Relaxed structures: InAl3P4

Biaxial strain was applied to InAl3P4 in the (100) plane. Positive strain is tensile. Indices refer to the conventional cell of the ordered crystal (Amm2). On the cubic axes of the simpler crystal in which Al and In aren't told apart, (100) is of the type {110}. The atoms and the rest of the lattice relaxed, so that the only stress is the imposed one.

InAl3P4 (Amm2), relaxed in PBEsol (VASP):
{"group": "Amm2", "cell": {"a": 3.939, "b": 7.88, "c": 11.132}, "sites": [["Al", "2a", 0, 0, 0.4999], ["Al", "4e", 0.5, 0.2491, 0.2499], ["In", "2a", 0, 0, 0.0007], ["P", "2b", 0.5, 0, 0.3751], ["P", "2b", 0.5, 0, 0.8636], ["P", "4d", 0, 0.2393, 0.6304]]}

InAl3P4 (Amm2), relaxed in OFR2 (VASP):
{"group": "Amm2", "cell": {"a": 3.933, "b": 7.873, "c": 11.131}, "sites": [["Al", "2a", 0, 0, 0.5003], ["Al", "4e", 0.5, 0.2489, 0.2499], ["In", "2a", 0, 0, 0.0004], ["P", "2b", 0.5, 0, 0.3753], ["P", "2b", 0.5, 0, 0.8631], ["P", "4d", 0, 0.2394, 0.6305]]}

InAl3P4 (Amm2), relaxed in WC (SIESTA):
{"group": "Amm2", "cell": {"a": 3.96, "b": 7.923, "c": 11.194}, "sites": [["Al", "2a", 0, 0, 0.4999], ["Al", "4e", 0.5, 0.249, 0.2499], ["In", "2a", 0, 0, 0.0008], ["P", "2b", 0.5, 0, 0.3751], ["P", "2b", 0.5, 0, 0.8636], ["P", "4d", 0, 0.2392, 0.6305]]}

InAl3P4 (Amm2), -2% biaxial strain in the (100) plane, relaxed in PBEsol (VASP):
{"group": "Amm2", "cell": {"a": 3.997, "b": 7.722, "c": 10.91}, "sites": [["Al", "2a", 0, 0, 0.4992], ["Al", "4e", 0.5, 0.2478, 0.2484], ["In", "2a", 0, 0, 0.9982], ["P", "2b", 0.5, 0, 0.3772], ["P", "2b", 0.5, 0, 0.8642], ["P", "4d", 0, 0.2396, 0.6322]]}

InAl3P4 (Amm2), -2% biaxial strain in the (100) plane, relaxed in OFR2 (VASP):
{"group": "Amm2", "cell": {"a": 3.99, "b": 7.716, "c": 10.908}, "sites": [["Al", "2a", 0, 0, 0.4992], ["Al", "4e", 0.5, 0.2479, 0.2485], ["In", "2a", 0, 0, 0.9984], ["P", "2b", 0.5, 0, 0.377], ["P", "2b", 0.5, 0, 0.864], ["P", "4d", 0, 0.2394, 0.6322]]}

InAl3P4 (Amm2), -2% biaxial strain in the (100) plane, relaxed in WC (SIESTA):
{"group": "Amm2", "cell": {"a": 4.017, "b": 7.764, "c": 10.97}, "sites": [["Al", "2a", 0, 0, 0.4992], ["Al", "4e", 0.5, 0.2477, 0.2484], ["In", "2a", 0, 0, 0.9983], ["P", "2b", 0.5, 0, 0.3772], ["P", "2b", 0.5, 0, 0.864], ["P", "4d", 0, 0.2396, 0.6322]]}

InAl3P4 (Amm2), -1% biaxial strain in the (100) plane, relaxed in PBEsol (VASP):
{"group": "Amm2", "cell": {"a": 3.967, "b": 7.801, "c": 11.021}, "sites": [["Al", "2a", 0, 0, 0.4995], ["Al", "4e", 0.5, 0.2485, 0.2492], ["In", "2a", 0, 0, 0.9996], ["P", "2b", 0.5, 0, 0.376], ["P", "2b", 0.5, 0, 0.864], ["P", "4d", 0, 0.2394, 0.6313]]}

InAl3P4 (Amm2), -1% biaxial strain in the (100) plane, relaxed in OFR2 (VASP):
{"group": "Amm2", "cell": {"a": 3.96, "b": 7.794, "c": 11.02}, "sites": [["Al", "2a", 0, 0, 0.5], ["Al", "4e", 0.5, 0.2482, 0.2492], ["In", "2a", 0, 0, 0.9993], ["P", "2b", 0.5, 0, 0.3763], ["P", "2b", 0.5, 0, 0.8634], ["P", "4d", 0, 0.2396, 0.6313]]}

InAl3P4 (Amm2), -1% biaxial strain in the (100) plane, relaxed in WC (SIESTA):
{"group": "Amm2", "cell": {"a": 3.987, "b": 7.844, "c": 11.082}, "sites": [["Al", "2a", 0, 0, 0.4995], ["Al", "4e", 0.5, 0.2484, 0.2492], ["In", "2a", 0, 0, 0.9996], ["P", "2b", 0.5, 0, 0.376], ["P", "2b", 0.5, 0, 0.8639], ["P", "4d", 0, 0.2393, 0.6313]]}

InAl3P4 (Amm2), +1% biaxial strain in the (100) plane, relaxed in PBEsol (VASP):
{"group": "Amm2", "cell": {"a": 3.913, "b": 7.958, "c": 11.244}, "sites": [["Al", "2a", 0, 0, 0.5003], ["Al", "4e", 0.5, 0.2497, 0.2505], ["In", "2a", 0, 0, 0.0017], ["P", "2b", 0.5, 0, 0.3744], ["P", "2b", 0.5, 0, 0.8634], ["P", "4d", 0, 0.2393, 0.6297]]}

InAl3P4 (Amm2), +1% biaxial strain in the (100) plane, relaxed in OFR2 (VASP):
{"group": "Amm2", "cell": {"a": 3.907, "b": 7.952, "c": 11.242}, "sites": [["Al", "2a", 0, 0, 0.5005], ["Al", "4e", 0.5, 0.2498, 0.2505], ["In", "2a", 0, 0, 0.0015], ["P", "2b", 0.5, 0, 0.3744], ["P", "2b", 0.5, 0, 0.863], ["P", "4d", 0, 0.2392, 0.6298]]}

InAl3P4 (Amm2), +1% biaxial strain in the (100) plane, relaxed in WC (SIESTA):
{"group": "Amm2", "cell": {"a": 3.934, "b": 8.002, "c": 11.306}, "sites": [["Al", "2a", 0, 0, 0.5002], ["Al", "4e", 0.5, 0.2495, 0.2504], ["In", "2a", 0, 0, 0.0017], ["P", "2b", 0.5, 0, 0.3744], ["P", "2b", 0.5, 0, 0.8633], ["P", "4d", 0, 0.2392, 0.6298]]}

InAl3P4 (Amm2), +2% biaxial strain in the (100) plane, relaxed in PBEsol (VASP):
{"group": "Amm2", "cell": {"a": 3.89, "b": 8.037, "c": 11.355}, "sites": [["Al", "2a", 0, 0, 0.5006], ["Al", "4e", 0.5, 0.2499, 0.7509], ["In", "2a", 0, 0, 0.0025], ["P", "2b", 0.5, 0, 0.3738], ["P", "2b", 0.5, 0, 0.8631], ["P", "4d", 0, 0.2393, 0.6291]]}

InAl3P4 (Amm2), +2% biaxial strain in the (100) plane, relaxed in OFR2 (VASP):
{"group": "Amm2", "cell": {"a": 3.884, "b": 8.03, "c": 11.354}, "sites": [["Al", "2a", 0, 0, 0.5008], ["Al", "4e", 0.5, 0.2497, 0.7509], ["In", "2a", 0, 0, 0.0024], ["P", "2b", 0.5, 0, 0.3738], ["P", "2b", 0.5, 0, 0.8627], ["P", "4d", 0, 0.2392, 0.6292]]}

InAl3P4 (Amm2), +2% biaxial strain in the (100) plane, relaxed in WC (SIESTA):
{"group": "Amm2", "cell": {"a": 3.911, "b": 8.081, "c": 11.418}, "sites": [["Al", "2a", 0, 0, 0.5006], ["Al", "4e", 0.5, 0.25, 0.2509], ["In", "2a", 0, 0, 0.0025], ["P", "2b", 0.5, 0, 0.3738], ["P", "2b", 0.5, 0, 0.863], ["P", "4d", 0, 0.2392, 0.6291]]}

InAl3P4 (Amm2), +2% biaxial strain in the (100) plane, other dimensions held, relaxed in PBEsol (VASP):
{"group": "Amm2", "cell": {"a": 3.939, "b": 8.037, "c": 11.355}, "sites": [["Al", "2a", 0, 0, 0.5004], ["Al", "4e", 0.5, 0.2499, 0.7505], ["In", "2a", 0, 0, 0.0017], ["P", "2b", 0.5, 0, 0.3743], ["P", "2b", 0.5, 0, 0.8635], ["P", "4d", 0, 0.2395, 0.6296]]}

InAl3P4 (Amm2), +2% biaxial strain in the (100) plane, other dimensions held, relaxed in OFR2 (VASP):
{"group": "Amm2", "cell": {"a": 3.933, "b": 8.03, "c": 11.354}, "sites": [["Al", "2a", 0, 0, 0.5007], ["Al", "4e", 0.5, 0.2498, 0.7505], ["In", "2a", 0, 0, 0.0016], ["P", "2b", 0.5, 0, 0.3743], ["P", "2b", 0.5, 0, 0.8631], ["P", "4d", 0, 0.2394, 0.6296]]}

InAl3P4 (Amm2), +2% biaxial strain in the (100) plane, other dimensions held, relaxed in WC (SIESTA):
{"group": "Amm2", "cell": {"a": 3.96, "b": 8.081, "c": 11.418}, "sites": [["Al", "2a", 0, 0, 0.5004], ["Al", "4e", 0.5, 0.2499, 0.2505], ["In", "2a", 0, 0, 0.0017], ["P", "2b", 0.5, 0, 0.3743], ["P", "2b", 0.5, 0, 0.8634], ["P", "4d", 0, 0.2394, 0.6296]]}
